Relaxed structures: LaGaO3

Hydrostatic pressure was applied to LaGaO3. The atoms and the lattice relaxed at each pressure.

LaGaO3 (R-3c), relaxed in AM05 (SIESTA):
{"group": "R-3c", "cell": {"a": 5.551, "c": 13.33}, "sites": [["Ga", "6b", 0, 0, 0], ["La", "6a", 0, 0, 0.25], ["O", "18e", 0, 0.435, 0.25]]}

LaGaO3 (R-3c), at 5 GPa, relaxed in r2SCAN (VASP):
{"group": "R-3c", "cell": {"a": 5.495, "c": 13.236}, "sites": [["Ga", "6b", 0, 0, 0], ["La", "6a", 0, 0, 0.25], ["O", "18e", 0, 0.4389, 0.25]]}

LaGaO3 (R-3c), at 5 GPa, relaxed in PBEsol (VASP):
{"group": "R-3c", "cell": {"a": 5.48, "c": 13.151}, "sites": [["Ga", "6b", 0, 0, 0], ["La", "6a", 0, 0, 0.25], ["O", "18e", 0, 0.4359, 0.25]]}

LaGaO3 (R-3c), at 5 GPa, relaxed in HSE06 (VASP):
{"group": "R-3c", "cell": {"a": 5.487, "c": 13.201}, "sites": [["Ga", "6b", 0, 0, 0], ["La", "6a", 0, 0, 0.25], ["O", "18e", 0, 0.4368, 0.25]]}

LaGaO3 (R-3c), at 10 GPa, relaxed in r2SCAN (VASP):
{"group": "R-3c", "cell": {"a": 5.455, "c": 13.131}, "sites": [["Ga", "6b", 0, 0, 0], ["La", "6a", 0, 0, 0.25], ["O", "18e", 0, 0.4406, 0.25]]}

LaGaO3 (R-3c), at 10 GPa, relaxed in PBEsol (VASP):
{"group": "R-3c", "cell": {"a": 5.439, "c": 13.044}, "sites": [["Ga", "6b", 0, 0, 0], ["La", "6a", 0, 0, 0.25], ["O", "18e", 0, 0.4378, 0.25]]}

LaGaO3 (R-3c), at 10 GPa, relaxed in HSE06 (VASP):
{"group": "R-3c", "cell": {"a": 5.446, "c": 13.094}, "sites": [["Ga", "6b", 0, 0, 0], ["La", "6a", 0, 0, 0.25], ["O", "18e", 0, 0.4386, 0.25]]}

LaGaO3 (R-3c), at 15 GPa, relaxed in r2SCAN (VASP):
{"group": "R-3c", "cell": {"a": 5.418, "c": 13.039}, "sites": [["Ga", "6b", 0, 0, 0], ["La", "6a", 0, 0, 0.25], ["O", "18e", 0, 0.4421, 0.25]]}

LaGaO3 (R-3c), at 15 GPa, relaxed in PBEsol (VASP):
{"group": "R-3c", "cell": {"a": 5.401, "c": 12.949}, "sites": [["Ga", "6b", 0, 0, 0], ["La", "6a", 0, 0, 0.25], ["O", "18e", 0, 0.4394, 0.25]]}

LaGaO3 (R-3c), at 15 GPa, relaxed in LDA (Quantum ESPRESSO):
{"group": "R-3c", "cell": {"a": 5.361, "c": 12.858}, "sites": [["Ga", "6b", 0, 0, 0], ["La", "6a", 0, 0, 0.25], ["O", "18e", 0, 0.4425, 0.25]]}

LaGaO3 (R-3c), at 15 GPa, relaxed in HSE06 (VASP):
{"group": "R-3c", "cell": {"a": 5.41, "c": 13.0}, "sites": [["Ga", "6b", 0, 0, 0], ["La", "6a", 0, 0, 0.25], ["O", "18e", 0, 0.4401, 0.25]]}

LaGaO3 (R-3c), at 15 GPa, relaxed in AM05 (SIESTA):
{"group": "R-3c", "cell": {"a": 5.421, "c": 12.996}, "sites": [["Ga", "6b", 0, 0, 0], ["La", "6a", 0, 0, 0.25], ["O", "18e", 0, 0.4404, 0.25]]}
